Relaxed structures: Co2Ni3CuAl6

A uniaxial stress strained Co2Ni3CuAl6 along [001]. Positive strain is tensile. Indices refer to the conventional cell of the ordered crystal (Cm). The atoms and the rest of the lattice relaxed, so that the only stress is the imposed one.

Co2Ni3CuAl6 (Cm), -1.5% uniaxial strain along [001], relaxed in PBE (VASP):
{"group": "Cm", "cell": {"a": 12.117, "b": 4.126, "c": 6.968, "beta": 123.82}, "sites": [["Al", "2a", 0.0845, 0, 0.4136], ["Al", "2a", 0.0855, 0.5, 0.9241], ["Al", "2a", 0.2479, 0, 0.2473], ["Al", "2a", 0.2521, 0.5, 0.7531], ["Al", "2a", 0.4142, 0.5, 0.5818], ["Al", "2a", 0.4159, 0, 0.0802], ["Co", "2a", 0.1692, 0.5, 0.336], ["Co", "2a", 0.3325, 0.5, 0.1652], ["Cu", "2a", 0.0004, 0.5, 0.4962], ["Ni", "2a", 0.1673, 0, 0.838], ["Ni", "2a", 0.3311, 0, 0.6624], ["Ni", "2a", 0.4993, 0.5, 0.0021]]}

Co2Ni3CuAl6 (Cm), -3% uniaxial strain along [001], relaxed in PBE (VASP):
{"group": "Cm", "cell": {"a": 12.024, "b": 4.151, "c": 6.862, "beta": 122.89}, "sites": [["Al", "2a", 0.0841, 0.5, 0.9202], ["Al", "2a", 0.0859, 0, 0.4184], ["Al", "2a", 0.2478, 0, 0.2469], ["Al", "2a", 0.2521, 0.5, 0.7528], ["Al", "2a", 0.4142, 0, 0.0758], ["Al", "2a", 0.4157, 0.5, 0.5858], ["Co", "2a", 0.1676, 0, 0.8352], ["Co", "2a", 0.3309, 0, 0.6635], ["Cu", "2a", 0.4998, 0, 0.5036], ["Ni", "2a", 0.0002, 0, 0.9977], ["Ni", "2a", 0.1692, 0.5, 0.3385], ["Ni", "2a", 0.3324, 0.5, 0.1616]]}

Co2Ni3CuAl6 (Cm), -4.5% uniaxial strain along [001], relaxed in PBE (VASP):
{"group": "Cm", "cell": {"a": 11.942, "b": 4.176, "c": 6.757, "beta": 121.96}, "sites": [["Al", "2a", 0.0841, 0.5, 0.9205], ["Al", "2a", 0.086, 0, 0.4185], ["Al", "2a", 0.2476, 0, 0.2467], ["Al", "2a", 0.2522, 0.5, 0.753], ["Al", "2a", 0.4139, 0, 0.0756], ["Al", "2a", 0.416, 0.5, 0.5856], ["Co", "2a", 0.1676, 0, 0.8354], ["Co", "2a", 0.3311, 0, 0.6629], ["Cu", "2a", 0.0002, 0.5, 0.5033], ["Ni", "2a", 0.1694, 0.5, 0.3393], ["Ni", "2a", 0.3321, 0.5, 0.1616], ["Ni", "2a", 0.4997, 0.5, 0.9976]]}

Co2Ni3CuAl6 (Cm), -4.5% uniaxial strain along [001], other dimensions held, relaxed in PBE (VASP):
{"group": "Cm", "cell": {"a": 12.048, "b": 4.1, "c": 6.756, "beta": 123.53}, "sites": [["Al", "2a", 0.084, 0.5, 0.9196], ["Al", "2a", 0.0858, 0, 0.4184], ["Al", "2a", 0.2481, 0, 0.2473], ["Al", "2a", 0.2519, 0.5, 0.7525], ["Al", "2a", 0.4145, 0, 0.0764], ["Al", "2a", 0.4156, 0.5, 0.5857], ["Co", "2a", 0.1676, 0, 0.835], ["Co", "2a", 0.3307, 0, 0.6636], ["Cu", "2a", 0.4994, 0, 0.5026], ["Ni", "2a", 0.0007, 0, 0.9986], ["Ni", "2a", 0.1689, 0.5, 0.3373], ["Ni", "2a", 0.3328, 0.5, 0.1631]]}
